CaRuNiGa2 (I-4m2)

The starting structure is a calculated one from the Alexandria database (agm005020045).

How was it computed?
The geometry is from r2SCAN (VASP, 450 eV cutoff) under symmetry constraints. Single-point runs followed with the hybrid HSE06 (VASP). Values from PBEsol (GPAW) and the machine-learned potential MACE-MPA-0 follow a separate relaxation.

Computing times, on virtual CPUs of a shared AMD EPYC server
Method | k-points | One run
r2SCAN (VASP) | 10×10×10 | not given
r2SCAN (GPAW) | 10×10×10 | 8.1 min on 8 CPUs
PBEsol (GPAW) | 10×10×10 | 5.4 min on 4 CPUs
HSE06 (VASP) | 10×10×10 | not given
MACE-MPA-0 | n/a | under 1 s on 1 CPU
PBEsol+DMFT (w2dynamics) | 8×8×8 | not given
One run is the wall time to compute the 5-atom cell from scratch, at fixed geometry with those k-points, plus any analysis of its bands, orbitals and charges, which differs between methods. HSE06 (VASP) takes its exact exchange from every second k-point along each axis. DMFT's k-points and times are for primitive cells, which can have fewer atoms, and one run covers its bands and all the iterations of its loop.

The properties listed below are for a state with no moment on Ni. HSE06 tends to make a metal's bands too wide and its moments too large, so a GGA is often nearer to measurement. The density of states is a broadened average over interpolated bands, and can be 20% or more from the value at the Fermi level itself.

Where are the atoms?
data_CaRuNiGa2
_symmetry_space_group_name_H-M 'I-4m2'
_symmetry_Int_Tables_number 119
_cell_length_a 4.171
_cell_length_b 4.171
_cell_length_c 10.051
_cell_angle_alpha 90
_cell_angle_beta 90
_cell_angle_gamma 90
loop_
_atom_site_label
_atom_site_fract_x
_atom_site_fract_y
_atom_site_fract_z
Ca1 0 0 0
Ni1 0 0.5 0.25
Ga1 0 0 0.3683
Ru1 0.5 0 0.25

What does the calculation predict?
Property | r2SCAN | HSE06 | PBEsol | MACE-MPA-0
Formation energy (eV/atom) | −0.435 | n/a | −0.370 | −0.391
Volume per atom (Å³) | 17.49 | n/a | 17.30 | 18.20
Bulk modulus (GPa) | n/a | n/a | n/a | 71
Density of states at E_F (states/eV per atom) | 0.29 | 0.21 | 0.36 | n/a

It has no band gap in r2SCAN. It has none in HSE06 either. Dynamical mean-field theory (PBEsol+DMFT in w2dynamics; U = 8.5 eV and J = 0.93 eV on Ni d; U = 4.7 eV and J = 0.62 eV on Ru d) describes the paramagnet at 600 K. Such results depend on U and J. The paramagnet is a Fermi liquid. It has a mass enhancement of 1.1 and no large unscreened d moment.

What is known of its stability?
At 0 K, MACE-MPA-0 finds a vibration that is very soft or unstable.